Relaxed structures: LaNi5

Biaxial strain was applied to LaNi5 in the (11-20) plane. Positive strain is tensile. The atoms and the rest of the lattice relaxed, so that the only stress is the imposed one.

LaNi5 (P6/mmm), -1.5% biaxial strain in the (11-20) plane, spin-polarized, relaxed in PBEsol (VASP):
{"group": "Cmmm", "cell": {"a": 4.99, "b": 8.384, "c": 3.86}, "sites": [["La", "2a", 0, 0, 0], ["Ni", "2c", 0, 0.5, 0.5], ["Ni", "4f", 0.25, 0.25, 0.5], ["Ni", "4i", 0, 0.3344, 0]]}

LaNi5 (P6/mmm), +1.5% biaxial strain in the (11-20) plane, spin-polarized, relaxed in PBEsol (VASP):
{"group": "Cmmm", "cell": {"a": 4.844, "b": 8.64, "c": 3.977}, "sites": [["La", "2a", 0, 0, 0], ["Ni", "2c", 0, 0.5, 0.5], ["Ni", "4f", 0.25, 0.25, 0.5], ["Ni", "4i", 0, 0.3317, 0]]}

LaNi5 (P6/mmm), +3% biaxial strain in the (11-20) plane, spin-polarized, relaxed in PBEsol (VASP):
{"group": "Cmmm", "cell": {"a": 4.78, "b": 8.767, "c": 4.036}, "sites": [["La", "2a", 0, 0, 0], ["Ni", "2c", 0, 0.5, 0.5], ["Ni", "4f", 0.25, 0.25, 0.5], ["Ni", "4i", 0, 0.3293, 0]]}

LaNi5 (P6/mmm), +3% biaxial strain in the (11-20) plane, other dimensions held, spin-polarized, relaxed in PBEsol (VASP):
{"group": "Cmmm", "cell": {"a": 4.914, "b": 8.767, "c": 4.036}, "sites": [["La", "2a", 0, 0, 0], ["Ni", "2c", 0, 0.5, 0.5], ["Ni", "4f", 0.25, 0.25, 0.5], ["Ni", "4i", 0, 0.3311, 0]]}
